Relaxed structures: Ga4AsSb3

In Ga4AsSb3, every Sb atom was replaced by P or Bi. Each began in the structure of Ga4AsSb3, and the atoms and the lattice relaxed within its symmetry.

Ga4AsSb3 (I-42m), relaxed in r2SCAN-L (VASP):
{"group": "I-42m", "cell": {"a": 6.016, "c": 12.014}, "sites": [["As", "2b", 0, 0, 0.5], ["Ga", "8i", 0.2375, 0.2375, 0.6205], ["Sb", "2a", 0, 0, 0], ["Sb", "4d", 0, 0.5, 0.25]]}

Ga4AsSb3 (I-42m), relaxed in B3PW91 (VASP):
{"group": "I-42m", "cell": {"a": 6.038, "c": 12.06}, "sites": [["As", "2b", 0, 0, 0.5], ["Ga", "8i", 0.2376, 0.2376, 0.6207], ["Sb", "2a", 0, 0, 0], ["Sb", "4d", 0, 0.5, 0.25]]}

Ga4AsSb3 (I-42m), relaxed in LDA (CP2K):
{"group": "I-42m", "cell": {"a": 5.952, "c": 11.886}, "sites": [["As", "2b", 0, 0, 0.5], ["Ga", "8i", 0.2378, 0.2378, 0.6208], ["Sb", "2a", 0, 0, 0], ["Sb", "4d", 0, 0.5, 0.25]]}

Ga4AsP3 (I-42m), relaxed in r2SCAN-L (VASP):
{"group": "I-42m", "cell": {"a": 5.503, "c": 11.003}, "sites": [["As", "2b", 0, 0, 0.5], ["Ga", "8i", 0.2438, 0.2438, 0.1271], ["P", "2a", 0, 0, 0], ["P", "4d", 0, 0.5, 0.25]]}

Ga4AsP3 (I-42m), relaxed in B3PW91 (VASP):
{"group": "I-42m", "cell": {"a": 5.522, "c": 11.044}, "sites": [["As", "2b", 0, 0, 0.5], ["Ga", "8i", 0.244, 0.244, 0.1271], ["P", "2a", 0, 0, 0], ["P", "4d", 0, 0.5, 0.25]]}

Ga4AsBi3 (I-42m), relaxed in r2SCAN (our DFT code):
{"group": "I-42m", "cell": {"a": 6.18, "c": 12.334}, "sites": [["As", "2b", 0, 0, 0.5], ["Bi", "2a", 0, 0, 0], ["Bi", "4d", 0, 0.5, 0.25], ["Ga", "8i", 0.2315, 0.2315, 0.6186]]}

Ga4AsBi3 (I-42m), relaxed in PBEsol (our DFT code):
{"group": "I-42m", "cell": {"a": 6.162, "c": 12.298}, "sites": [["As", "2b", 0, 0, 0.5], ["Bi", "2a", 0, 0, 0], ["Bi", "4d", 0, 0.5, 0.25], ["Ga", "8i", 0.2315, 0.2315, 0.6185]]}

Ga4AsBi3 (I-42m), relaxed in r2SCAN-L (VASP):
{"group": "I-42m", "cell": {"a": 6.215, "c": 12.375}, "sites": [["As", "2b", 0, 0, 0.5], ["Bi", "2a", 0, 0, 0], ["Bi", "4d", 0, 0.5, 0.25], ["Ga", "8i", 0.2313, 0.2313, 0.6186]]}

Ga4AsBi3 (I-42m), relaxed in HSE06 (our DFT code):
{"group": "I-42m", "cell": {"a": 6.184, "c": 12.341}, "sites": [["As", "2b", 0, 0, 0.5], ["Bi", "2a", 0, 0, 0], ["Bi", "4d", 0, 0.5, 0.25], ["Ga", "8i", 0.2321, 0.2321, 0.6188]]}

Ga4AsBi3 (I-42m), relaxed in LDA (CP2K):
{"group": "I-42m", "cell": {"a": 6.096, "c": 12.167}, "sites": [["As", "2b", 0, 0, 0.5], ["Bi", "2a", 0, 0, 0], ["Bi", "4d", 0, 0.5, 0.25], ["Ga", "8i", 0.2325, 0.2325, 0.619]]}

Ga4AsBi3 (I-42m), held on the lattice of Ga4AsSb3, relaxed in r2SCAN (our DFT code):
{"group": "I-42m", "cell": {"a": 6.018, "c": 12.018}, "sites": [["As", "2b", 0, 0, 0.5], ["Bi", "2a", 0, 0, 0], ["Bi", "4d", 0, 0.5, 0.25], ["Ga", "8i", 0.2315, 0.2315, 0.6185]]}

Ga4AsBi3 (I-42m), held on the lattice of Ga4AsSb3, relaxed in PBEsol (our DFT code):
{"group": "I-42m", "cell": {"a": 6.001, "c": 11.982}, "sites": [["As", "2b", 0, 0, 0.5], ["Bi", "2a", 0, 0, 0], ["Bi", "4d", 0, 0.5, 0.25], ["Ga", "8i", 0.2314, 0.2314, 0.6184]]}

Ga4AsBi3 (I-42m), held on the lattice of Ga4AsSb3, relaxed in r2SCAN-L (VASP):
{"group": "I-42m", "cell": {"a": 6.016, "c": 12.013}, "sites": [["As", "2b", 0, 0, 0.5], ["Bi", "2a", 0, 0, 0], ["Bi", "4d", 0, 0.5, 0.25], ["Ga", "8i", 0.2313, 0.2313, 0.6184]]}

Ga4AsBi3 (I-42m), held on the lattice of Ga4AsSb3, relaxed in HSE06 (our DFT code):
{"group": "I-42m", "cell": {"a": 6.027, "c": 12.036}, "sites": [["As", "2b", 0, 0, 0.5], ["Bi", "2a", 0, 0, 0], ["Bi", "4d", 0, 0.5, 0.25], ["Ga", "8i", 0.2321, 0.2321, 0.6187]]}
